Relaxed structures: GeC3Si6

Biaxial strain was applied to GeC3Si6 in the (001) plane. Positive strain is tensile. Indices refer to the conventional cell of the ordered crystal (Cm). The atoms and the rest of the lattice relaxed, so that the only stress is the imposed one.

GeC3Si6 (Cm), -1% biaxial strain in the (001) plane, relaxed in PBEsol (VASP):
{"group": "Cm", "cell": {"a": 11.275, "b": 3.3, "c": 8.469, "beta": 117.83}, "sites": [["C", "2a", 0.0774, 0.5, 0.1373], ["C", "2a", 0.4325, 0, 0.1195], ["C", "2a", 0.4936, 0.5, 0.4914], ["Ge", "2a", 0.409, 0, 0.3453], ["Si", "2a", 0.0017, 0, 0.7184], ["Si", "2a", 0.108, 0.5, 0.9299], ["Si", "2a", 0.1714, 0, 0.5306], ["Si", "2a", 0.172, 0, 0.257], ["Si", "2a", 0.2987, 0.5, 0.7139], ["Si", "2a", 0.3357, 0.5, 0.0066]]}

GeC3Si6 (Cm), +1% biaxial strain in the (001) plane, relaxed in PBEsol (VASP):
{"group": "Cm", "cell": {"a": 11.503, "b": 3.367, "c": 8.438, "beta": 119.05}, "sites": [["C", "2a", 0.0772, 0.5, 0.1379], ["C", "2a", 0.4331, 0, 0.1184], ["C", "2a", 0.4939, 0.5, 0.4916], ["Ge", "2a", 0.4084, 0, 0.3447], ["Si", "2a", 0.0017, 0, 0.7202], ["Si", "2a", 0.1092, 0.5, 0.9311], ["Si", "2a", 0.1697, 0, 0.5319], ["Si", "2a", 0.171, 0, 0.2574], ["Si", "2a", 0.2992, 0.5, 0.7107], ["Si", "2a", 0.3367, 0.5, 0.0061]]}

GeC3Si6 (Cm), +2% biaxial strain in the (001) plane, relaxed in PBEsol (VASP):
{"group": "Cm", "cell": {"a": 11.617, "b": 3.4, "c": 8.436, "beta": 119.72}, "sites": [["C", "2a", 0.0772, 0.5, 0.1383], ["C", "2a", 0.4333, 0, 0.1178], ["C", "2a", 0.494, 0.5, 0.4919], ["Ge", "2a", 0.4084, 0, 0.3443], ["Si", "2a", 0.0019, 0, 0.7212], ["Si", "2a", 0.1093, 0.5, 0.9314], ["Si", "2a", 0.1691, 0, 0.5325], ["Si", "2a", 0.1705, 0, 0.258], ["Si", "2a", 0.2993, 0.5, 0.709], ["Si", "2a", 0.3369, 0.5, 0.0055]]}

GeC3Si6 (Cm), +2% biaxial strain in the (001) plane, other dimensions held, relaxed in PBEsol (VASP):
{"group": "Cm", "cell": {"a": 11.617, "b": 3.4, "c": 8.492, "beta": 118.93}, "sites": [["C", "2a", 0.077, 0.5, 0.1378], ["C", "2a", 0.4333, 0, 0.118], ["C", "2a", 0.4946, 0.5, 0.4927], ["Ge", "2a", 0.4089, 0, 0.3452], ["Si", "2a", 0.0016, 0, 0.721], ["Si", "2a", 0.109, 0.5, 0.9306], ["Si", "2a", 0.1696, 0, 0.5325], ["Si", "2a", 0.1705, 0, 0.2578], ["Si", "2a", 0.2987, 0.5, 0.7092], ["Si", "2a", 0.3368, 0.5, 0.0053]]}
